Crystal record: Al2B2P3N (P-6m2)

This crystal was modelled from BN (P-6m2) by replacing 50% of the B by Al in an ordered pattern, then replacing 75% of the N by P in an ordered pattern. Its cell repeats the parent's along one axis only, so it is a superlattice, whose gap and energy can be far from those of a well-mixed alloy.

How was it computed?
The geometry is from rVV10 (VASP, 520 eV cutoff) under symmetry constraints. Single-point runs followed with the hybrid HSEsol (our DFT code).

Computing times, on virtual CPUs of a shared Intel Xeon (Granite Rapids) server
Method | k-points | One run
rVV10 (VASP) | 16×16×3 | not given
r2SCAN (our DFT code) | 16×16×3 | 43 s on 1 CPU
HSEsol (our DFT code) | 5×5×1 | 44 s on 1 CPU
One run is the wall time to compute the 8-atom cell from scratch, at fixed geometry with those k-points, plus any analysis of its bands, orbitals and charges, which differs between methods.

A machine-learned potential finds that this structure, once disturbed, distorts and gains at least 465 meV per atom. The HSEsol k-mesh misses a band edge, which was reached by a step of 0.44 eV along the rVV10 bands. The formation energy's elemental references include orthorhombic P. The geometry comes from the rVV10 functional, which tends to make lattice constants too large, by up to about 3%.

Where are the atoms?
The crystal is hexagonal (P-6m2). Its primitive cell in JSON:
{"lattice_angstrom": [[3.439, 0.0, 0.0], [-1.7195, 2.9783, 0.0], [0.0, 0.0, 14.7677]], "species": ["Al", "Al", "B", "B", "N", "P", "P", "P"], "fractional": [[0.0, 0.0, 0.0], [0.0, 0.0, 0.5], [0.3333, 0.6667, 0.241], [0.3333, 0.6667, 0.759], [0.3333, 0.6667, 0.0], [0.3333, 0.6667, 0.5], [0.6667, 0.3333, 0.2419], [0.6667, 0.3333, 0.7581]]}

What does the calculation predict?
Property | Method and value
Band gap (eV) | rVV10 gives 0.92, HSEsol gives 1.57
Formation energy (eV/atom) | rVV10 gives 0.145
Volume per atom (Å³) | rVV10 gives 18.91
Harmonic-mean electron mass (m_e) | rVV10 gives 0.278

In rVV10 the gap is indirect; the valence edge is mainly P p and N p; the conduction edge is mainly B p. Local-orbital LDA in the program CP2K disagrees on the volume per atom, giving 17.51 Å³.

What is known of its stability?
At 0 K, local-orbital LDA in the program CP2K finds it unstable, with imaginary vibration at the zone centre (down to 385i cm⁻¹). In rVV10 it is unstable against its elements.